Relaxed structures: Li2MnO2

Films of Li2MnO2 with (0001) faces were cut to different thicknesses. Each has the bulk's composition, and bare surfaces. The in-plane lattice was held at the bulk's, and all atoms relaxed.

The (0001) surface of Li2MnO2 (P-3m1), 20.9 Å film, spin-polarized, relaxed in PBEsol (VASP):
20
Lattice="3.1689 0 0 -1.5845 2.7444 0 0 0 32.5395" pbc="T T F"
Li 1.584 0.915 6.499
O 0 1.83 7.126
Mn 0 0 8.405
O 1.584 0.915 9.692
Li 0 1.83 10.328
Li 1.584 0.915 11.726
O 0 1.83 12.364
Mn 0 0 13.648
O 1.584 0.915 14.933
Li 0 1.83 15.571
Li 1.584 0.915 16.969
O 0 1.83 17.607
Mn 0 0 18.891
O 1.584 0.915 20.175
Li 0 1.83 20.814
Li 1.584 0.915 22.212
O 0 1.83 22.848
Mn 0 0 24.134
O 1.584 0.915 25.413
Li 0 1.83 26.041
